Computed properties of TlSiP (R3m)

TlSiP was derived from AlSiP (R3m) by replacing Al by Tl.

We optimised the atoms and lattice with plane-wave r2SCAN in VASP, keeping the symmetry. We then ran the hybrid HSE06 (VASP) on the result. For comparison we relaxed it with PBEsol (VASP) and the machine-learned potential PET-MAD-S 1.6.

Computing times, on virtual CPUs of a shared Intel Xeon server
Method | k-points | One run
r2SCAN (VASP) | 10×10×10 | 4.1 min on 2 CPUs
PBEsol (VASP) | 10×10×10 | 2.3 min on 1 CPU
r2SCAN+D3(BJ) (VASP) | 10×10×10 | 8.8 min on 1 CPU
TM (VASP) | 10×10×10 | 38 min on 1 CPU
HSE06 (VASP) | 6×6×6 | 12 min on 16 CPUs
PET-MAD-S 1.6 | n/a | under 1 s on 1 CPU
One run is the wall time to compute the 6-atom cell from scratch, at fixed geometry with those k-points, plus any analysis of its bands, orbitals and charges, which differs between methods.

Spin-orbit coupling is left out of the properties listed below, though the crystal holds Tl. The formation energy's elemental references include orthorhombic P.

Band gap (eV): r2SCAN gives 0.03, HSE06 gives 0.41, PBEsol gives 0.00
Formation energy (eV/atom): r2SCAN gives 0.159, PBEsol gives 0.191, PET-MAD-S 1.6 gives 0.148
Volume per atom (Å³): r2SCAN gives 24.63, PBEsol gives 24.36, PET-MAD-S 1.6 gives 24.76
Bulk modulus (GPa): PBEsol gives 63, PET-MAD-S 1.6 gives 64
Shear modulus (GPa): PBEsol gives 34, PET-MAD-S 1.6 gives 32
Debye temperature from elasticity (K): PBEsol gives 274, PET-MAD-S 1.6 gives 265
Highest TO phonon at Γ (cm⁻¹): r2SCAN gives 466, PBEsol gives 457, PET-MAD-S 1.6 gives 462

The r2SCAN gap is so narrow that the bands may be crossed or inverted.

At 0 K, r2SCAN finds no imaginary vibration at the zone centre. In r2SCAN it is unstable against its elements.

Trigonal, R3m (No. 160, hexagonal axes), with a = 4.087 Å, c = 30.651 Å
Tl 3a (0, 0, 0.9950), 3a (0, 0, 0.4459)
Si 3a (0, 0, 0.2199), 3a (0, 0, 0.9093)
P 3a (0, 0, 0.1464), 3a (0, 0, 0.3628)